Tetragonal NaBiSn2O6 from first principles

This crystal was modelled from NaLaTi2O6 (Cm; itself made from BaTiO3 by substitution) by replacing La by Bi, then replacing Ti by Sn.

We optimised the atoms and lattice with plane-wave PBEsol in VASP, keeping the symmetry. We then ran the hybrid HSE06 (VASP) on the result. For comparison we relaxed it with the machine-learned potential SevenNet-0+D3(BJ).

Computing times, on virtual CPUs of a shared server
Method | k-points | One run
PBEsol (VASP) | 6×6×3 | 1.9 min on 1 CPU
HSE06 (VASP) | 3×3×2 | 3.9 min on 2 CPUs
SevenNet-0+D3(BJ) | n/a | under 1 s on 1 CPU
One run is the wall time to compute the 10-atom cell from scratch, at fixed geometry with those k-points, plus any analysis of its bands, orbitals and charges, which differs between methods.

A machine-learned potential finds that this structure, once disturbed, distorts and gains at least 129 meV per atom. Spin-orbit coupling is left out of the properties listed below, though the crystal holds Bi.

The crystal is tetragonal (P4/mmm). Its primitive cell in extended XYZ format, in Å:
10
Lattice="2.8468 0 2.8468 2.8468 0 -2.8468 0 8.11 0" pbc="T T T"
O 1.456 2.263 -1.423
O 1.456 2.263 1.423
O 2.88 4.032 0
O 1.456 5.8 -1.423
O 1.456 5.8 1.423
O 2.88 8.087 0
Na 0.033 8.087 0
Sn 2.88 1.978 0
Sn 2.88 6.085 0
Bi 0.033 4.032 0

At 0 K, PBEsol finds it unstable, with imaginary vibration at the zone centre (down to 148i cm⁻¹).

Property | Method and value
Band gap (eV) | PBEsol gives 1.75, HSE06 gives 3.48
Formation energy (eV/atom) | PBEsol gives −1.530, SevenNet-0+D3(BJ) gives −1.568
Volume per atom (Å³) | PBEsol gives 13.14, SevenNet-0+D3(BJ) gives 13.31
Bulk modulus (GPa) | SevenNet-0+D3(BJ) gives 156
Harmonic-mean electron mass (m_e) | PBEsol gives 0.369
Highest TO phonon at Γ (cm⁻¹) | PBEsol gives 758, SevenNet-0+D3(BJ) gives 782

In PBEsol the gap is indirect; the valence edge is mainly O p; the conduction edge is mainly Sn s.